Relaxed structures: BaMoO3

The amount of Te in BaMoO3 was varied, by putting it in place of one Mo atom in cells of 40 and 20 atoms. In each cell the atoms and the lattice relaxed.

BaMoO3 (Pm-3m), relaxed in OFR2 (VASP):
{"group": "Pm-3m", "cell": {"a": 4.021}, "sites": [["Ba", "1a", 0, 0, 0], ["Mo", "1b", 0.5, 0.5, 0.5], ["O", "3c", 0, 0.5, 0.5]]}

BaMoO3 (Pm-3m), relaxed in r2SCAN+D3(BJ)+SOC (our DFT code):
{"group": "Pm-3m", "cell": {"a": 4.028}, "sites": [["Ba", "1a", 0, 0, 0], ["Mo", "1b", 0.5, 0.5, 0.5], ["O", "3c", 0, 0.5, 0.5]]}

Te substituting for Mo in BaMoO3 (Pm-3m), 12.5% Te, relaxed in r2SCAN (our DFT code) (doubtful: the cell's symmetry or starting geometry may have kept it from a lower structure):
{"group": "Pm-3m", "cell": {"a": 8.148}, "sites": [["Ba", "8g", 0.2527, 0.2527, 0.2527], ["Mo", "1b", 0.5, 0.5, 0.5], ["Mo", "3c", 0, 0.5, 0.5], ["Mo", "3d", 0, 0, 0.5], ["O", "6e", 0, 0, 0.2574], ["O", "6f", 0.2491, 0.5, 0.5], ["O", "12h", 0, 0.2474, 0.5], ["Te", "1a", 0, 0, 0]]}

Te substituting for Mo in BaMoO3 (Pm-3m), 12.5% Te, relaxed in PBEsol (our DFT code) (doubtful: the cell's symmetry or starting geometry may have kept it from a lower structure):
{"group": "Pm-3m", "cell": {"a": 8.092}, "sites": [["Ba", "8g", 0.2527, 0.2527, 0.2527], ["Mo", "1b", 0.5, 0.5, 0.5], ["Mo", "3c", 0, 0.5, 0.5], ["Mo", "3d", 0, 0, 0.5], ["O", "6e", 0, 0, 0.2577], ["O", "6f", 0.2494, 0.5, 0.5], ["O", "12h", 0, 0.2478, 0.5], ["Te", "1a", 0, 0, 0]]}

Te substituting for Mo in BaMoO3 (Pm-3m), 12.5% Te, relaxed in OFR2 (VASP) (doubtful: the cell's symmetry or starting geometry may have kept it from a lower structure):
{"group": "Pm-3m", "cell": {"a": 8.112}, "sites": [["Ba", "8g", 0.2526, 0.2526, 0.2526], ["Mo", "1b", 0.5, 0.5, 0.5], ["Mo", "3c", 0, 0.5, 0.5], ["Mo", "3d", 0, 0, 0.5], ["O", "6e", 0, 0, 0.2574], ["O", "6f", 0.2493, 0.5, 0.5], ["O", "12h", 0, 0.2477, 0.5], ["Te", "1a", 0, 0, 0]]}

Te substituting for Mo in BaMoO3 (Pm-3m), 12.5% Te, relaxed in r2SCAN+D3(BJ)+SOC (our DFT code) (doubtful: the cell's symmetry or starting geometry may have kept it from a lower structure):
{"group": "Pm-3m", "cell": {"a": 8.125}, "sites": [["Ba", "8g", 0.2526, 0.2526, 0.2526], ["Mo", "1b", 0.5, 0.5, 0.5], ["Mo", "3c", 0, 0.5, 0.5], ["Mo", "3d", 0, 0, 0.5], ["O", "6e", 0, 0, 0.2574], ["O", "6f", 0.2491, 0.5, 0.5], ["O", "12h", 0, 0.2474, 0.5], ["Te", "1a", 0, 0, 0]]}

Te substituting for Mo in BaMoO3 (Pm-3m), 12.5% Te, relaxed in HSE06 (our DFT code) (doubtful: the cell's symmetry or starting geometry may have kept it from a lower structure):
{"group": "Pm-3m", "cell": {"a": 8.105}, "sites": [["Ba", "8g", 0.2536, 0.2536, 0.2536], ["Mo", "1b", 0.5, 0.5, 0.5], ["Mo", "3c", 0, 0.5, 0.5], ["Mo", "3d", 0, 0, 0.5], ["O", "6e", 0, 0, 0.2582], ["O", "6f", 0.2472, 0.5, 0.5], ["O", "12h", 0, 0.2453, 0.5], ["Te", "1a", 0, 0, 0]]}

Te substituting for Mo in BaMoO3 (Pm-3m), 25% Te, relaxed in r2SCAN (our DFT code) (doubtful: the cell's symmetry or starting geometry may have kept it from a lower structure):
{"group": "Im-3m", "cell": {"a": 8.219}, "sites": [["Ba", "8c", 0.25, 0.25, 0.25], ["Mo", "6b", 0, 0, 0.5], ["O", "12d", 0, 0.25, 0.5], ["O", "12e", 0, 0, 0.2575], ["Te", "2a", 0, 0, 0]]}

Te substituting for Mo in BaMoO3 (Pm-3m), 25% Te, relaxed in PBEsol (our DFT code) (doubtful: the cell's symmetry or starting geometry may have kept it from a lower structure):
{"group": "Im-3m", "cell": {"a": 8.166}, "sites": [["Ba", "8c", 0.25, 0.25, 0.25], ["Mo", "6b", 0, 0, 0.5], ["O", "12d", 0, 0.25, 0.5], ["O", "12e", 0, 0, 0.2579], ["Te", "2a", 0, 0, 0]]}

Te substituting for Mo in BaMoO3 (Pm-3m), 25% Te, relaxed in OFR2 (VASP) (doubtful: the cell's symmetry or starting geometry may have kept it from a lower structure):
{"group": "Im-3m", "cell": {"a": 8.184}, "sites": [["Ba", "8c", 0.25, 0.25, 0.25], ["Mo", "6b", 0, 0, 0.5], ["O", "12d", 0, 0.25, 0.5], ["O", "12e", 0, 0, 0.2576], ["Te", "2a", 0, 0, 0]]}

Te substituting for Mo in BaMoO3 (Pm-3m), 25% Te, relaxed in r2SCAN+D3(BJ)+SOC (our DFT code) (doubtful: the cell's symmetry or starting geometry may have kept it from a lower structure):
{"group": "Im-3m", "cell": {"a": 8.196}, "sites": [["Ba", "8c", 0.25, 0.25, 0.25], ["Mo", "6b", 0, 0, 0.5], ["O", "12d", 0, 0.25, 0.5], ["O", "12e", 0, 0, 0.2575], ["Te", "2a", 0, 0, 0]]}

Te substituting for Mo in BaMoO3 (Pm-3m), 25% Te, relaxed in HSE06 (our DFT code) (doubtful: the cell's symmetry or starting geometry may have kept it from a lower structure):
{"group": "Im-3m", "cell": {"a": 8.182}, "sites": [["Ba", "8c", 0.25, 0.25, 0.25], ["Mo", "6b", 0, 0, 0.5], ["O", "12d", 0, 0.25, 0.5], ["O", "12e", 0, 0, 0.2583], ["Te", "2a", 0, 0, 0]]}
